Cubic K2HfWO6 from first principles

K2HfWO6 was modelled from K2ZrWO6 (Fm-3m) by replacing Zr by Hf.

r2SCAN: meta-GGA DFT (VASP), gave the structure
HSE06: hybrid DFT (VASP), relaxed for itself

Computing times, on virtual CPUs of a shared AMD EPYC server
Method | k-points | One run
r2SCAN (VASP) | 5×5×5 | 1.7 min on 1 CPU
MS-B86bl (VASP) | 5×5×5 | 2.2 min on 1 CPU
LAK (VASP) | 5×5×5 | 4 min on 1 CPU
r2SCAN50 (VASP) | 3×3×3 | 3.6 min on 16 CPUs
HSE06 (VASP) | 3×3×3 | 4.1 min on 16 CPUs
One run is the wall time to compute the 10-atom cell from scratch, at fixed geometry with those k-points, plus any analysis of its bands, orbitals and charges, which differs between methods. Semilocal runs correct the energies, forces and stresses of r2SCAN50 (VASP) and HSE06 (VASP) for a coarse k-mesh, and a single run's time leaves them out.

Spin-orbit coupling is left out of the properties listed below, though the crystal holds W. For the thermal conductivity, force constants were fitted to randomly displaced supercells, with k-meshes of their own, for the phonons' Boltzmann equation with three-phonon, four-phonon and isotope scattering. The crystal is perfect, ordered and at its 0 K volume, and conduction and scattering by electrons are left out. With r2SCAN or PBEsol, half of about 90 measured crystals came within a fifth and nine in ten within a factor of 2, not counting the softest and most anharmonic, for which no value is given. Heat that tunnels between modes is added, by Wigner's formula. Where no program gave Born charges under r2SCAN, PBEsol's were used, which in eleven tests changed a value by up to 4%. A learned potential lacks long-range dipole forces, and is typically 10 to 25% from DFT. The HSE06 k-mesh is coarse, which can put its gap about 0.05 eV off.

The crystal is cubic, Fm-3m (No. 225), with a = 8.022 Å. Its sites are O 24e (0, 0, 0.259); K 8c (1/4, 1/4, 1/4); Hf 4a (0, 0, 0); W 4b (0, 0, 1/2).

Property | Method and value
Band gap (eV) | r2SCAN gives 2.43, HSE06 gives 3.39
Formation energy (eV/atom) | r2SCAN gives −2.840, HSE06 gives −2.629
Volume per atom (Å³) | r2SCAN gives 12.90, HSE06 gives 12.84
Mean lattice thermal conductivity at 300 K (W/(m K)) | r2SCAN gives 11.8

In r2SCAN the gap is direct; the valence edge is mainly O p; the conduction edge is mainly W d and Hf d. r2SCAN50 typically makes a semiconductor's gap 2.2 eV too wide. The hybrid r2SCAN50 in the program VASP disagrees on the band gap, giving 6.62 eV.

At 0 K, r2SCAN finds no imaginary vibration at the zone centre.